Relaxed structures: WCoSi

In WCoSi, every W atom was replaced by Ti, V, Nb or Ta. Each began in the structure of WCoSi, and the atoms and the lattice relaxed within its symmetry.

WCoSi (F-43m), relaxed in r2SCAN (VASP):
{"group": "F-43m", "cell": {"a": 5.52}, "sites": [["Co", "4a", 0, 0, 0], ["Si", "4c", 0.25, 0.25, 0.25], ["W", "4d", 0.25, 0.25, 0.75]]}

WCoSi (F-43m), relaxed in r2SCAN+rVV10 (VASP):
{"group": "F-43m", "cell": {"a": 5.511}, "sites": [["Co", "4a", 0, 0, 0], ["Si", "4c", 0.25, 0.25, 0.25], ["W", "4d", 0.25, 0.25, 0.75]]}

TiCoSi (F-43m), relaxed in PBEsol (Quantum ESPRESSO):
{"group": "F-43m", "cell": {"a": 5.508}, "sites": [["Co", "4a", 0, 0, 0], ["Si", "4c", 0.25, 0.25, 0.25], ["Ti", "4d", 0.25, 0.25, 0.75]]}

TiCoSi (F-43m), relaxed in LDA (GPAW):
{"group": "F-43m", "cell": {"a": 5.468}, "sites": [["Co", "4a", 0, 0, 0], ["Si", "4c", 0.25, 0.25, 0.25], ["Ti", "4d", 0.25, 0.25, 0.75]]}

TiCoSi (F-43m), relaxed in r2SCAN+rVV10 (VASP):
{"group": "F-43m", "cell": {"a": 5.529}, "sites": [["Co", "4a", 0, 0, 0], ["Si", "4c", 0.25, 0.25, 0.25], ["Ti", "4d", 0.25, 0.25, 0.75]]}

VCoSi (F-43m), relaxed in r2SCAN+rVV10 (VASP):
{"group": "F-43m", "cell": {"a": 5.372}, "sites": [["Co", "4a", 0, 0, 0], ["Si", "4c", 0.25, 0.25, 0.25], ["V", "4d", 0.25, 0.25, 0.75]]}

TaCoSi (F-43m), held on the lattice of WCoSi, spin-polarized, relaxed in r2SCAN (VASP):
{"group": "F-43m", "cell": {"a": 5.52}, "sites": [["Co", "4a", 0, 0, 0], ["Si", "4c", 0.25, 0.25, 0.25], ["Ta", "4d", 0.25, 0.25, 0.75]]}

TaCoSi (F-43m), held on the lattice of WCoSi, spin-polarized, relaxed in PBEsol (Quantum ESPRESSO):
{"group": "F-43m", "cell": {"a": 5.5}, "sites": [["Co", "4a", 0, 0, 0], ["Si", "4c", 0.25, 0.25, 0.25], ["Ta", "4d", 0.25, 0.25, 0.75]]}

TaCoSi (F-43m), held on the lattice of WCoSi, spin-polarized, relaxed in LDA (GPAW):
{"group": "F-43m", "cell": {"a": 5.466}, "sites": [["Co", "4a", 0, 0, 0], ["Si", "4c", 0.25, 0.25, 0.25], ["Ta", "4d", 0.25, 0.25, 0.75]]}

TaCoSi (F-43m), held on the lattice of WCoSi, spin-polarized, relaxed in r2SCAN+rVV10 (VASP):
{"group": "F-43m", "cell": {"a": 5.511}, "sites": [["Co", "4a", 0, 0, 0], ["Si", "4c", 0.25, 0.25, 0.25], ["Ta", "4d", 0.25, 0.25, 0.75]]}
